Relaxed structures from a DFT study of P on O's site in SnO2 (P42/mnm)

They can include metastable forms and reference structures, such as a clean host or a free molecule. Learned potentials proposed many of the starting structures, and made any amorphous part.

A periodic cell (O47PSn24, charge -1), relaxed in r2SCAN:
72
Lattice="9.5187 0 0 0 9.5187 0 0 0 9.6027" pbc="T T T"
Sn 4.707 0.046 0
P 1.877 0.898 0.001
O 8.066 3.292 0
O 3.309 3.442 -0.001
Sn 4.759 4.804 0
Sn 9.495 4.769 0
O 1.466 6.185 -0.001
O 6.228 6.178 0.001
O 3.394 7.939 -0.001
O 7.951 8.013 0
Sn 9.296 9.434 -0.001
Sn 7.112 2.375 1.612
O 5.684 3.841 1.608
O 0.914 3.875 1.609
O 3.859 5.71 1.637
O 8.581 5.702 1.606
Sn 2.362 7.124 1.607
Sn 7.095 7.118 1.625
O 5.657 8.564 1.592
O 8.527 0.893 1.653
O 4.107 1.112 1.686
Sn 2.436 2.47 1.659
O 0.766 8.396 1.67
Sn 4.804 0.009 3.211
O 1.471 1.426 3.231
O 8.067 3.334 3.189
Sn 0.01 4.778 3.206
Sn 4.771 4.761 3.213
O 1.514 6.167 3.232
O 6.227 6.187 3.221
O 3.28 8.12 3.182
O 8.009 8.078 3.212
Sn 0.007 9.496 3.205
O 6.283 1.441 3.251
O 3.281 3.362 3.259
O 3.869 0.942 4.801
O 8.632 0.925 4.801
Sn 2.357 2.345 4.801
Sn 7.196 2.397 4.802
O 0.894 3.808 4.801
O 5.695 3.826 4.801
O 3.886 5.733 4.802
O 8.608 5.703 4.8
Sn 7.145 7.137 4.801
Sn 2.413 7.162 4.801
O 0.901 8.542 4.801
O 5.658 8.551 4.801
O 3.282 3.36 6.346
Sn 4.805 0.008 6.391
O 1.47 1.427 6.371
O 6.277 1.447 6.353
O 8.069 3.334 6.413
Sn 0.009 4.78 6.396
Sn 4.771 4.759 6.389
O 1.512 6.169 6.37
O 6.227 6.186 6.38
O 3.281 8.118 6.418
O 8.011 8.076 6.39
Sn 0.007 9.495 6.396
O 8.524 0.89 7.948
O 4.095 1.102 7.916
Sn 2.432 2.469 7.945
O 0.772 8.401 7.933
Sn 7.114 2.376 7.991
O 5.686 3.843 7.995
O 0.914 3.877 7.992
O 3.861 5.71 7.965
O 8.58 5.702 7.996
Sn 2.364 7.124 7.995
Sn 7.094 7.117 7.978
O 5.658 8.564 8.01
O 6.28 1.407 9.601

A periodic cell (O47PSn24, charge +1), relaxed in r2SCAN:
72
Lattice="9.5187 0 0 0 9.5187 0 0 0 9.6027" pbc="T T T"
Sn 4.94 0.078 0
P 1.917 0.673 0
O 6.423 1.407 -0.001
O 3.251 3.39 0
O 8.053 3.366 0
Sn 0.043 4.752 0
Sn 4.73 4.777 0.001
O 6.269 6.095 0
O 1.569 6.234 0.001
O 7.849 8.046 0
O 2.882 8.771 0
O 8.622 0.975 1.621
O 4.149 1.093 1.631
Sn 7.158 2.432 1.621
O 0.932 3.778 1.586
O 5.626 3.816 1.606
O 8.677 5.716 1.599
O 3.875 5.814 1.588
Sn 7.102 7.05 1.627
O 5.572 8.453 1.571
Sn 2.485 2.385 1.666
Sn 2.295 7.13 1.677
O 0.703 8.369 1.684
O 1.524 1.379 3.226
O 6.317 1.405 3.211
O 3.275 3.368 3.239
O 8.042 3.362 3.208
Sn 0.03 4.734 3.21
Sn 4.75 4.779 3.214
O 6.261 6.138 3.226
O 7.954 8.114 3.188
O 3.229 8.161 3.177
Sn 4.814 9.511 3.209
Sn 9.497 9.514 3.212
O 1.535 6.116 3.252
O 3.915 0.959 4.801
O 8.643 0.969 4.801
Sn 2.384 2.337 4.802
Sn 7.149 2.392 4.801
O 0.894 3.757 4.801
O 5.647 3.803 4.802
O 8.657 5.714 4.801
O 3.891 5.771 4.801
Sn 7.169 7.127 4.801
Sn 2.393 7.175 4.801
O 0.847 8.517 4.801
O 5.631 8.505 4.8
O 1.524 1.378 6.378
O 6.317 1.405 6.391
O 3.275 3.369 6.365
O 8.042 3.362 6.394
Sn 0.031 4.733 6.392
Sn 4.75 4.78 6.389
O 1.535 6.116 6.351
O 6.26 6.139 6.376
O 7.952 8.115 6.414
O 3.228 8.16 6.427
Sn 4.815 9.51 6.392
Sn 9.497 9.513 6.39
Sn 2.486 2.383 7.937
Sn 2.294 7.129 7.927
O 0.7 8.366 7.918
O 8.623 0.976 7.98
O 4.149 1.091 7.969
Sn 7.159 2.433 7.981
O 0.932 3.777 8.017
O 5.626 3.817 7.997
O 8.677 5.716 8.003
O 3.875 5.814 8.016
Sn 7.103 7.05 7.976
O 5.573 8.453 8.031
Sn 9.247 9.4 9.601

A periodic cell (O47PSn24, charge +3), relaxed in r2SCAN:
72
Lattice="9.5187 0 0 0 9.5187 0 0 0 9.6027" pbc="T T T"
Sn 4.913 0.087 0.02
Sn 0.008 4.769 0.002
O 1.498 6.274 0.042
O 2.921 8.546 0.103
P 1.802 0.135 0.605
O 8.675 0.974 1.55
Sn 7.167 2.421 1.603
O 0.947 3.799 1.571
O 5.641 3.782 1.581
O 3.911 5.676 1.574
O 8.652 5.705 1.602
Sn 7.111 7.062 1.601
O 5.624 8.488 1.561
O 4.061 1.025 1.652
Sn 2.486 2.422 1.687
Sn 2.422 6.966 1.711
O 1.21 8.704 1.798
O 8.065 8.103 3.131
Sn 9.451 0.087 3.225
O 6.315 1.39 3.186
O 1.461 1.477 3.222
O 8.042 3.321 3.201
O 3.315 3.362 3.244
Sn 9.516 4.718 3.213
Sn 4.812 4.753 3.221
O 1.452 6.168 3.248
O 6.254 6.19 3.211
O 3.371 8.013 3.191
Sn 4.83 9.479 3.226
O 0.919 8.598 4.729
O 3.852 0.912 4.793
O 8.607 0.99 4.816
Sn 2.388 2.358 4.796
Sn 7.098 2.385 4.804
O 0.9 3.777 4.808
O 5.67 3.832 4.81
O 3.871 5.744 4.774
O 8.627 5.713 4.785
Sn 2.4 7.169 4.802
Sn 7.187 7.162 4.782
O 5.686 8.564 4.832
O 3.323 3.391 6.313
O 1.495 6.13 6.341
Sn 0.035 9.509 6.315
O 1.54 1.432 6.448
O 6.176 1.466 6.418
O 8.001 3.384 6.367
Sn 9.511 4.742 6.377
Sn 4.75 4.84 6.373
O 6.244 6.191 6.368
O 3.24 8.106 6.443
O 8.007 8.117 6.4
Sn 4.742 9.516 6.413
O 8.604 1.077 7.807
Sn 2.51 2.52 7.884
Sn 7.113 2.49 7.946
Sn 2.256 7.102 7.934
O 0.752 8.454 7.867
O 0.927 3.78 8.03
O 5.57 3.809 7.976
O 8.664 5.711 7.994
O 3.816 5.759 8.043
Sn 7.107 7.081 7.953
O 5.588 8.532 8.036
O 3.827 0.973 8.08
Sn 9.117 0.029 9.37
O 6.431 1.389 9.562
O 3.245 3.285 9.598
O 8.05 3.349 9.579
Sn 4.773 4.745 9.582
O 6.255 6.132 9.574
O 7.951 8.011 9.585

A periodic cell (O47PSn24, atomic moments summing to 0.6 μB), relaxed in r2SCAN:
72
Lattice="9.5187 0 0 0 9.5187 0 0 0 9.6027" pbc="T T T"
Sn 4.803 0.007 0
P 1.684 1.078 -0.001
O 6.29 1.417 -0.001
O 8.075 3.306 0
O 3.309 3.425 0
Sn 0.007 4.766 0
Sn 4.766 4.792 0
O 1.493 6.186 0
O 6.233 6.155 0
O 7.903 7.968 0
O 3.229 8.16 0
Sn 9.248 9.348 0
O 8.536 0.89 1.63
O 4.02 1.028 1.632
Sn 7.134 2.391 1.61
O 5.67 3.83 1.61
O 0.934 3.852 1.608
O 3.873 5.739 1.619
O 8.604 5.686 1.605
Sn 2.361 7.138 1.611
Sn 7.098 7.075 1.637
O 0.772 8.421 1.648
O 5.655 8.528 1.6
Sn 2.49 2.498 1.698
O 1.486 1.429 3.22
O 6.26 1.442 3.224
O 8.073 3.324 3.195
Sn 0.018 4.765 3.21
Sn 4.783 4.782 3.218
O 1.511 6.168 3.223
O 6.247 6.177 3.237
O 3.272 8.119 3.188
O 8.02 8.076 3.197
Sn 0.005 9.505 3.204
Sn 4.795 9.517 3.208
O 3.315 3.369 3.281
O 3.873 0.942 4.801
O 8.624 0.928 4.801
Sn 2.362 2.338 4.801
Sn 7.174 2.385 4.801
O 0.91 3.801 4.801
O 5.699 3.828 4.801
O 3.886 5.743 4.801
O 8.625 5.702 4.801
Sn 2.401 7.159 4.801
Sn 7.171 7.152 4.801
O 0.898 8.552 4.801
O 5.667 8.553 4.801
O 3.315 3.369 6.321
O 1.486 1.429 6.383
O 6.26 1.443 6.378
O 8.074 3.323 6.406
Sn 0.019 4.765 6.393
Sn 4.783 4.782 6.385
O 1.51 6.169 6.379
O 6.247 6.178 6.365
O 3.273 8.119 6.415
O 8.02 8.077 6.405
Sn 0.006 9.505 6.398
Sn 4.796 9.517 6.394
Sn 2.491 2.498 7.905
O 8.536 0.89 7.972
O 4.019 1.027 7.969
Sn 7.134 2.392 7.992
O 5.67 3.83 7.992
O 0.934 3.851 7.995
O 3.873 5.739 7.984
O 8.604 5.686 7.997
Sn 2.361 7.138 7.992
Sn 7.098 7.075 7.966
O 0.772 8.421 7.955
O 5.656 8.529 8.003

A periodic cell (O47PSn24, charge +2, atomic moments summing to 0.7 μB), relaxed in r2SCAN:
72
Lattice="9.5187 0 0 0 9.5187 0 0 0 9.6027" pbc="T T T"
Sn 4.962 0.061 0.021
O 3.245 3.357 0
Sn 0.035 4.747 0.004
O 1.551 6.225 0.009
O 2.923 8.665 0.032
P 1.942 0.506 0.136
O 8.65 0.989 1.582
O 4.125 1.065 1.64
Sn 7.16 2.431 1.618
O 0.937 3.761 1.583
O 5.619 3.802 1.599
O 8.687 5.716 1.599
O 3.881 5.78 1.582
Sn 7.109 7.039 1.622
O 0.853 8.521 1.633
O 5.596 8.452 1.584
Sn 2.515 2.412 1.686
Sn 2.324 7.093 1.677
Sn 9.501 0.025 3.202
O 1.531 1.403 3.216
O 6.317 1.39 3.2
O 8.035 3.348 3.211
Sn 0.021 4.718 3.212
Sn 4.773 4.78 3.217
O 1.501 6.135 3.241
O 6.268 6.15 3.225
O 3.255 8.126 3.177
O 8.012 8.101 3.16
Sn 4.816 9.494 3.221
O 3.292 3.375 3.259
O 3.894 0.939 4.81
O 8.64 0.973 4.801
Sn 2.387 2.338 4.815
Sn 7.124 2.373 4.805
O 0.894 3.748 4.805
O 5.652 3.804 4.803
O 8.652 5.709 4.795
O 3.89 5.766 4.794
Sn 7.182 7.14 4.79
Sn 2.392 7.166 4.798
O 0.877 8.547 4.779
O 5.65 8.52 4.811
O 1.523 6.101 6.341
O 1.536 1.386 6.434
O 6.254 1.421 6.416
O 3.293 3.373 6.358
O 8.029 3.353 6.384
Sn 0.011 4.726 6.384
Sn 4.759 4.796 6.383
O 6.263 6.15 6.368
O 3.226 8.133 6.434
O 7.97 8.112 6.409
Sn 4.789 9.496 6.404
Sn 9.511 9.504 6.369
O 8.618 0.995 7.936
Sn 2.491 2.441 7.931
Sn 2.277 7.098 7.923
O 0.707 8.373 7.909
O 3.995 1.018 8.03
Sn 7.15 2.447 7.975
O 0.922 3.758 8.025
O 5.605 3.805 7.995
O 8.678 5.704 8
O 3.861 5.792 8.021
Sn 7.107 7.048 7.963
O 5.586 8.477 8.034
Sn 9.202 9.43 9.531
O 6.414 1.413 9.591
O 8.044 3.367 9.598
Sn 4.744 4.771 9.597
O 6.27 6.1 9.592
O 7.865 8.029 9.598

A periodic cell (O47PSn24, charge +5), relaxed in r2SCAN:
72
Lattice="9.5187 0 0 0 9.5187 0 0 0 9.6027" pbc="T T T"
O 8.362 3.053 -0.001
O 1.308 6.506 0
Sn 0.237 8.303 0.006
O 8.738 1.016 1.286
O 3.766 0.92 1.583
O 0.964 3.873 1.552
O 5.722 3.868 1.59
O 3.807 5.554 1.592
O 8.57 5.707 1.555
Sn 7.005 7.104 1.63
O 5.652 8.636 1.599
Sn 7.009 2.349 1.667
Sn 2.483 2.491 1.698
Sn 2.58 7.122 1.683
O 1.144 8.686 1.677
O 8.117 3.249 3.132
O 8.104 8.127 3.099
Sn 0.068 0.005 3.223
Sn 4.745 0.009 3.226
O 6.24 1.413 3.234
O 1.407 1.536 3.152
Sn 4.811 4.769 3.243
Sn 9.507 4.79 3.197
O 1.452 6.239 3.156
O 6.214 6.247 3.249
O 3.379 3.308 3.264
O 3.389 8.018 3.266
O 3.78 0.919 4.799
O 8.637 0.925 4.8
Sn 2.351 2.399 4.798
Sn 7.206 2.393 4.797
O 5.774 3.843 4.799
O 0.913 3.866 4.798
O 3.826 5.649 4.798
O 8.591 5.726 4.798
Sn 2.367 7.087 4.801
Sn 7.199 7.24 4.797
O 0.982 8.611 4.803
O 5.743 8.653 4.798
O 3.38 3.309 6.333
O 6.214 6.248 6.347
O 3.387 8.019 6.337
Sn 0.065 0.008 6.382
Sn 4.745 0.007 6.373
O 6.241 1.412 6.361
O 1.408 1.538 6.445
Sn 4.81 4.772 6.354
Sn 9.506 4.788 6.399
O 1.452 6.235 6.445
O 8.113 3.252 6.46
O 8.104 8.125 6.496
Sn 7.007 2.351 7.927
Sn 2.486 2.49 7.898
Sn 2.575 7.123 7.919
O 1.135 8.685 7.931
O 3.77 0.921 8.014
O 0.959 3.866 8.047
O 5.722 3.871 8.006
O 3.806 5.556 8.006
O 8.569 5.702 8.042
Sn 7.007 7.103 7.967
O 5.653 8.635 7.999
O 8.736 1.031 8.293
Sn 4.74 0.016 9.6
O 6.191 1.522 9.599
P 9.39 1.736 9.595
O 3.272 3.221 9.599
Sn 4.766 4.72 9.599
Sn 0.054 4.858 9.6
O 6.136 6.215 9.6
O 3.349 8.008 9.601
O 7.865 8.072 9.599

A periodic cell (O47PSn24, charge +5), relaxed in r2SCAN:
72
Lattice="9.5187 0 0 0 9.5187 0 0 0 9.6027" pbc="T T T"
Sn 9.438 4.803 0.05
O 6.273 6.19 0.021
O 3.28 7.982 0.013
Sn 4.796 9.342 0.041
O 3.223 3.444 0.101
Sn 4.731 4.955 0.111
Sn 9.447 9.31 0.061
O 3.749 0.935 1.506
O 8.66 0.993 1.5
O 0.858 3.73 1.545
Sn 7.081 2.381 1.595
O 5.617 3.824 1.585
O 8.585 5.703 1.635
Sn 2.341 7.12 1.633
O 0.979 8.668 1.606
Sn 2.442 2.477 1.722
O 3.816 5.725 1.699
Sn 7.117 7.131 1.659
O 5.655 8.575 1.67
Sn 4.656 0.035 3.213
Sn 9.493 0.08 3.189
O 6.152 1.449 3.191
O 1.463 1.488 3.233
O 8.021 3.265 3.204
Sn 9.482 4.71 3.201
Sn 4.802 4.756 3.231
O 1.416 6.168 3.192
O 6.237 6.194 3.221
O 3.23 8.105 3.207
O 8.073 8.123 3.179
O 3.317 3.345 3.287
O 0.94 8.614 4.747
O 8.576 0.933 4.843
Sn 2.364 2.416 4.842
Sn 7.073 2.357 4.812
O 0.867 3.795 4.833
O 3.83 5.742 4.753
O 8.578 5.723 4.758
Sn 2.332 7.11 4.776
Sn 7.146 7.173 4.763
O 5.67 8.585 4.752
O 3.776 0.933 4.906
O 5.646 3.831 4.857
Sn 9.421 4.811 6.336
Sn 4.74 4.939 6.332
Sn 9.501 9.364 6.305
O 7.983 3.326 6.415
O 3.251 3.438 6.383
O 1.413 6.185 6.42
O 6.278 6.197 6.387
O 3.255 8.005 6.4
O 7.999 8.088 6.435
Sn 4.785 9.352 6.375
O 6.145 1.434 6.491
O 1.291 1.538 6.555
O 3.759 0.659 8.023
P 0.914 2.04 8.029
Sn 7.101 2.441 8.008
Sn 3.748 2.567 8.05
O 0.71 3.594 7.963
O 5.441 3.717 8.034
O 3.845 5.687 8.019
O 8.616 5.676 8.004
Sn 2.349 7.108 8.007
Sn 7.128 7.081 7.999
O 5.674 8.492 8.005
O 0.883 8.635 8.013
O 8.938 1.238 8.072
O 6.15 1.436 9.539
O 7.965 3.363 9.592
O 1.417 6.18 9.598
O 7.949 8.066 9.598

A periodic cell (O47PSn24, charge +3), relaxed in r2SCAN:
72
Lattice="9.5187 0 0 0 9.5187 0 0 0 9.6027" pbc="T T T"
Sn 4.718 0.048 0.009
P 0.138 1.189 0.015
O 6.195 1.493 0.011
O 3.255 3.25 0.009
O 8.05 3.335 0.013
Sn 4.779 4.701 0.011
Sn 9.462 4.807 0.012
O 6.152 6.19 0.011
O 1.298 6.459 0.01
O 7.917 8.03 0.013
O 3.227 8.09 0.009
Sn 0.334 8.348 0.01
O 8.749 1.128 1.394
O 3.731 0.938 1.599
Sn 7.096 2.434 1.619
O 5.653 3.832 1.627
O 0.93 3.909 1.577
O 3.832 5.588 1.589
O 8.587 5.763 1.611
Sn 7.016 7.123 1.633
O 5.602 8.608 1.595
Sn 2.403 2.497 1.685
Sn 2.553 7.095 1.704
O 1.04 8.454 1.869
O 8.011 8.171 3.143
Sn 0.019 0.003 3.229
Sn 4.756 0.045 3.221
O 6.277 1.434 3.189
O 1.402 1.506 3.176
O 8.064 3.338 3.194
Sn 4.787 4.759 3.248
Sn 9.507 4.808 3.218
O 1.544 6.139 3.223
O 3.314 3.329 3.255
O 6.209 6.233 3.252
O 3.408 8.028 3.271
O 3.809 0.962 4.812
O 8.628 0.95 4.81
Sn 2.335 2.401 4.809
Sn 7.178 2.397 4.814
O 0.868 3.829 4.811
O 5.706 3.803 4.812
O 3.862 5.676 4.811
O 8.624 5.791 4.812
Sn 2.385 7.119 4.812
Sn 7.158 7.23 4.814
O 0.94 8.594 4.809
O 5.726 8.68 4.811
Sn 0.023 0.002 6.387
Sn 4.759 0.044 6.401
O 6.282 1.431 6.437
O 1.402 1.509 6.445
O 3.314 3.333 6.361
O 8.065 3.339 6.432
Sn 4.788 4.762 6.374
Sn 9.508 4.807 6.404
O 1.547 6.136 6.401
O 6.21 6.234 6.376
O 3.407 8.031 6.351
O 8.012 8.173 6.482
O 1.035 8.45 7.751
Sn 2.409 2.5 7.931
Sn 2.554 7.095 7.917
O 3.734 0.94 8.021
Sn 7.099 2.433 8.008
O 5.651 3.829 7.996
O 0.929 3.903 8.049
O 3.834 5.587 8.034
O 8.59 5.763 8.013
Sn 7.019 7.125 7.994
O 5.603 8.608 8.029
O 8.757 1.139 8.235

A periodic cell (O47PSn24, charge +3), relaxed in r2SCAN:
72
Lattice="9.5187 0 0 0 9.5187 0 0 0 9.6027" pbc="T T T"
O 1.134 8.763 1.358
O 3.92 0.949 1.551
O 0.938 3.737 1.572
O 5.588 3.847 1.565
O 8.622 5.621 1.569
O 3.84 5.672 1.599
Sn 7.126 7.024 1.599
Sn 2.434 7.106 1.591
O 5.747 8.581 1.583
Sn 2.499 2.413 1.655
Sn 7.086 2.563 1.683
O 8.442 1.043 1.847
O 1.51 1.407 3.148
O 8.167 8.025 3.114
Sn 9.516 0.035 3.212
O 6.142 1.548 3.199
O 3.33 3.321 3.229
O 8.03 3.416 3.241
Sn 0.044 4.765 3.196
Sn 4.758 4.798 3.222
O 6.241 6.21 3.221
O 1.442 6.276 3.162
O 3.325 8.084 3.167
Sn 4.808 9.515 3.193
O 3.832 0.881 4.786
O 8.599 0.956 4.788
Sn 2.405 2.345 4.786
Sn 7.121 2.401 4.784
O 0.957 3.808 4.782
O 5.674 3.867 4.786
O 3.812 5.724 4.784
O 8.681 5.731 4.787
Sn 2.395 7.184 4.784
Sn 7.233 7.165 4.781
O 0.943 8.632 4.787
O 5.777 8.617 4.785
O 3.321 3.336 6.343
O 8.031 3.415 6.328
Sn 4.76 4.8 6.347
O 6.242 6.211 6.344
Sn 0 0.035 6.364
O 1.508 1.411 6.424
O 6.144 1.546 6.37
Sn 0.049 4.76 6.376
O 1.444 6.274 6.407
O 3.326 8.082 6.402
Sn 4.809 9.513 6.379
O 8.167 8.026 6.452
O 8.441 1.041 7.728
Sn 2.502 2.415 7.913
Sn 7.088 2.561 7.887
O 3.923 0.95 8.019
O 0.935 3.736 8.003
O 5.587 3.842 8.005
O 8.62 5.618 7.999
O 3.845 5.675 7.971
Sn 7.128 7.026 7.964
Sn 2.434 7.105 7.978
O 5.75 8.58 7.986
O 1.127 8.758 8.216
P 1.209 0.144 9.587
Sn 8.34 0.343 9.59
O 6.457 1.304 9.587
O 8.086 3.231 9.588
O 3.256 3.267 9.587
Sn 0.048 4.726 9.586
Sn 4.705 4.791 9.586
O 1.503 6.199 9.586
O 6.205 6.152 9.583
O 8.043 7.922 9.585
O 3.315 8.081 9.584
Sn 4.806 9.469 9.586

A periodic cell (O47PSn24, charge +3), relaxed in r2SCAN:
72
Lattice="9.5187 0 0 0 9.5187 0 0 0 9.6027" pbc="T T T"
O 6.298 6.221 0.016
O 3.255 8.025 0.026
O 8.115 8.174 0.008
Sn 9.427 4.819 0.051
Sn 4.773 4.919 0.097
Sn 4.811 9.374 0.054
Sn 0.19 0.019 0.182
O 3.261 3.457 0.199
O 3.824 0.9 1.538
Sn 2.186 2.21 1.533
Sn 7.092 2.36 1.618
O 0.805 3.774 1.553
O 5.682 3.842 1.58
O 8.585 5.733 1.638
Sn 2.349 7.097 1.647
Sn 7.171 7.188 1.645
O 8.548 0.929 1.659
O 3.866 5.762 1.664
O 5.683 8.569 1.67
O 0.876 8.482 1.753
O 3.238 3.268 3.099
Sn 4.67 0.031 3.22
O 6.131 1.469 3.223
O 8.019 3.28 3.226
Sn 4.738 4.699 3.192
Sn 9.487 4.719 3.193
O 1.46 6.129 3.223
O 6.206 6.172 3.188
O 3.249 8.09 3.225
Sn 9.453 0.014 3.263
O 1.404 1.417 3.286
O 8.027 8.088 3.259
Sn 2.384 2.442 4.734
O 8.554 5.726 4.747
Sn 7.081 2.36 4.818
O 0.867 3.833 4.821
O 5.626 3.815 4.83
O 3.839 5.715 4.753
Sn 2.354 7.106 4.793
Sn 7.069 7.114 4.775
O 0.926 8.569 4.809
O 5.648 8.569 4.775
O 3.791 0.94 4.901
O 8.516 0.886 4.879
O 1.207 1.592 6.329
O 3.269 3.44 6.294
Sn 9.4 4.845 6.322
Sn 4.758 4.907 6.341
Sn 9.482 9.364 6.348
O 7.931 3.381 6.418
O 1.423 6.186 6.426
O 3.3 7.992 6.412
O 7.99 8.069 6.418
Sn 4.795 9.39 6.392
O 6.227 1.391 6.481
O 6.28 6.188 6.454
P 1.006 2.131 7.818
O 0.676 3.67 7.899
O 3.86 0.72 8.025
O 9.053 1.342 8.01
Sn 7.082 2.439 8.016
O 5.361 3.642 8.025
O 3.829 5.664 8.023
O 8.625 5.71 8.008
Sn 2.35 7.125 8.016
O 5.682 8.499 8.023
O 0.925 8.658 7.998
Sn 3.467 2.613 8.066
Sn 7.198 7.167 8.054
O 6.237 1.396 9.56
O 7.963 3.368 9.59
O 1.442 6.16 9.596

A periodic cell (O95PSn48, charge -1), relaxed in r2SCAN:
144
Lattice="-9.5187 -9.5187 0 9.5187 -9.5187 0 0 -9.5187 9.6027" pbc="T T T"
O -1.444 -15.755 0
O 3.309 -15.599 0
Sn -0.018 -14.259 0
Sn 4.772 -14.25 0
O -3.308 -12.846 0
O 1.45 -12.814 0
O -6.135 -11.102 0
O -1.461 -10.976 0
O 3.298 -10.973 0
O 7.947 -11.027 0
Sn 9.304 -9.608 0.001
Sn -0.013 -9.522 0
Sn 4.753 -9.526 0
P -7.654 -8.621 0
O -3.267 -8.091 0
O 1.449 -8.07 0
O 6.211 -8.076 0
O -1.476 -6.213 0
O 3.295 -6.216 0
Sn -0.024 -4.77 0
Sn 4.734 -4.746 0
O -3.312 -3.313 0
O 1.445 -3.338 0
Sn -2.4 -16.653 1.605
O -3.849 -15.204 1.592
O 0.909 -15.149 1.615
O -5.705 -13.373 1.613
O -0.948 -13.338 1.6
O 3.851 -13.319 1.622
Sn -7.167 -11.919 1.603
Sn -2.405 -11.892 1.591
Sn 2.374 -11.895 1.605
Sn 7.103 -11.927 1.635
O -3.858 -10.46 1.581
O 5.665 -10.454 1.608
O 0.915 -10.448 1.597
O -0.924 -8.588 1.597
O 3.83 -8.591 1.593
Sn -2.402 -7.15 1.607
Sn 2.369 -7.14 1.593
O -3.834 -5.675 1.619
O 0.913 -5.69 1.595
O -0.942 -3.84 1.606
O -1.023 -18.162 1.655
Sn 2.416 -16.57 1.66
O -8.755 -10.633 1.673
O -5.444 -8.424 1.698
O -1.5 -20.493 3.225
Sn 0.002 -19.054 3.21
O -3.331 -17.563 3.208
O -6.226 -15.74 3.196
O -1.464 -15.72 3.192
Sn -4.768 -14.287 3.2
Sn -0.015 -14.256 3.206
Sn 4.757 -14.27 3.213
O -8.037 -12.871 3.223
O -3.314 -12.83 3.195
O 1.454 -12.815 3.209
O 6.206 -12.837 3.227
O -1.474 -10.969 3.19
O 3.294 -10.959 3.203
O -6.243 -10.942 3.182
Sn -4.726 -9.525 3.211
Sn -0.016 -9.523 3.194
Sn 4.75 -9.508 3.201
O -3.234 -8.095 3.24
O 1.445 -8.077 3.176
O -1.457 -6.208 3.198
Sn -0.003 -4.765 3.2
O 1.455 -17.595 3.256
O 3.273 -15.678 3.259
Sn -2.388 -21.419 4.819
O 0.906 -19.983 4.821
O -5.678 -18.106 4.797
O -0.918 -18.115 4.8
O 3.841 -18.106 4.806
Sn -2.363 -16.65 4.792
Sn 2.356 -16.678 4.828
O -3.837 -15.205 4.797
O 0.902 -15.213 4.801
O 5.681 -15.205 4.806
O -5.673 -13.333 4.791
O -0.934 -13.349 4.805
O 3.846 -13.333 4.812
O 8.585 -13.35 4.798
Sn -7.136 -11.89 4.795
Sn -2.388 -11.899 4.784
Sn 2.383 -11.889 4.807
O -3.853 -10.461 4.809
O 0.906 -10.464 4.782
O 5.665 -10.462 4.793
O -0.919 -8.597 4.802
Sn 2.356 -7.16 4.775
Sn -2.364 -7.132 4.81
O 0.902 -5.695 4.801
O -6.244 -15.678 6.343
O 1.455 -8.076 6.347
Sn -0.013 -23.776 6.397
O 1.454 -22.334 6.394
O -1.473 -20.488 6.413
O 3.293 -20.477 6.399
Sn -4.724 -19.044 6.391
Sn -0.016 -19.042 6.409
Sn 4.75 -19.026 6.402
O -3.231 -17.615 6.361
O 1.445 -17.595 6.426
O 6.189 -17.564 6.395
O -1.457 -15.727 6.404
O 3.292 -15.74 6.407
O 8.055 -15.721 6.41
Sn -4.762 -14.27 6.39
Sn -0.002 -14.283 6.402
Sn 4.75 -14.287 6.402
O 1.481 -12.87 6.38
O -3.313 -12.836 6.375
O 6.205 -12.83 6.408
O -1.499 -10.974 6.379
O 3.277 -10.942 6.421
Sn 0.002 -9.534 6.393
O -5.439 -17.939 7.903
Sn -7.099 -16.572 7.942
O 0.765 -10.631 7.931
O 0.91 -24.669 7.988
O -0.947 -22.857 8.003
O 3.852 -22.838 7.981
Sn -2.405 -21.411 8.011
Sn 2.374 -21.414 7.998
O -3.857 -19.979 8.02
O 0.915 -19.967 8.006
O 5.665 -19.972 7.995
O 8.498 -18.161 7.95
O -0.923 -18.107 8.005
O 3.83 -18.109 8.01
Sn -2.402 -16.669 7.995
Sn 2.369 -16.659 8.009
Sn 7.119 -16.654 7.998
O -3.833 -15.194 7.984
O 0.913 -15.209 8.007
O 5.669 -15.204 8.01
O -0.943 -13.359 7.997
O 3.813 -13.374 7.989
Sn -2.416 -11.927 7.968
Sn 2.352 -11.918 7.999
Sn -4.829 -18.981 9.601
